Relaxed structures: LiAlO2

Films of LiAlO2 with (001) faces were cut to different thicknesses. Each has the bulk's composition, and bare surfaces. The in-plane lattice was held at the bulk's, and all atoms relaxed.

LiAlO2 (P41212), relaxed in PBE (Quantum ESPRESSO):
{"group": "P4_12_12", "cell": {"a": 5.215, "c": 6.289}, "sites": [["Al", "4a", 0.1762, 0.1762, 0], ["Li", "4a", 0.1861, 0.1861, 0.5], ["O", "8b", 0.163, 0.7916, 0.4785]]}
